CrV2ZnN (P4/mmm)

This crystal was modelled from CrFe2ZnN (P4/mmm) by replacing Fe by V.

We optimised the atoms and lattice with plane-wave PBEsol in our DFT code, keeping the symmetry. For comparison we relaxed it with the machine-learned potential SevenNet-0.

Computing times, on virtual CPUs of a shared AMD EPYC server
Method | k-points | One run
PBEsol (our DFT code) | 10×10×10 | 70 s on 1 CPU
r2SCAN (our DFT code) | 10×10×10 | 44 s on 1 CPU
SevenNet-0 | n/a | under 1 s on 1 CPU
PBEsol+DMFT (w2dynamics) | 14×14×14 | not given
One run is the wall time to compute the 5-atom cell from scratch, at fixed geometry with those k-points, plus any analysis of its bands, orbitals and charges, which differs between methods. DMFT's k-points and times are for primitive cells, which can have fewer atoms, and one run covers its bands and all the iterations of its loop.

The density of states is a broadened average over interpolated bands, and can be 20% or more from the value at the Fermi level itself. The spins were started parallel, and another order may lie lower.

data_CrV2ZnN
_symmetry_space_group_name_H-M 'P4/mmm'
_symmetry_Int_Tables_number 123
_cell_length_a 3.899
_cell_length_b 3.899
_cell_length_c 3.739
_cell_angle_alpha 90
_cell_angle_beta 90
_cell_angle_gamma 90
loop_
_atom_site_label
_atom_site_fract_x
_atom_site_fract_y
_atom_site_fract_z
N1 0 0 0.5
Cr1 0 0 0
V1 0 0.5 0.5
Zn1 0.5 0.5 0

Property | PBEsol | SevenNet-0
Formation energy (eV/atom) | −0.480 | −0.548
Spin moment per atom (μB) | 0.07 | n/a
Volume per atom (Å³) | 11.37 | 11.70
Bulk modulus (GPa) | 230 | 257
Density of states at E_F (states/eV per atom) | 1.20 | n/a
Shear modulus (GPa) | 67 | 58
Debye temperature from elasticity (K) | 469 | 439
Highest phonon at Γ (cm⁻¹) | 780 | 648

It has no band gap in PBEsol, and the states at the Fermi level are mainly V d and Cr d. With 13×13×13 k-points in place of 10×10×10, PBEsol gives a spin moment per atom of 0.03 μB. The hybrid HSE06 in our DFT code has no result, as its electronic state failed the program's own checks. The hybrid HSE06 in the program VASP has no result, as it failed a test of convergence. Dynamical mean-field theory (PBEsol+DMFT in w2dynamics; U = 5.7 eV and J = 0.7 eV on Cr d; U = 5.8 eV and J = 0.64 eV on V d; a static U of 6 eV on N p) describes the paramagnet at 600 K. Such results depend on U and J, and some true Mott insulators stay metals. The paramagnet is a Fermi liquid. It has a mass enhancement of 1.6 and unscreened d moments of up to 0.8 μB.

At 0 K, PBEsol finds no imaginary vibration at the zone centre, though r2SCAN in our DFT code finds it unstable against strain.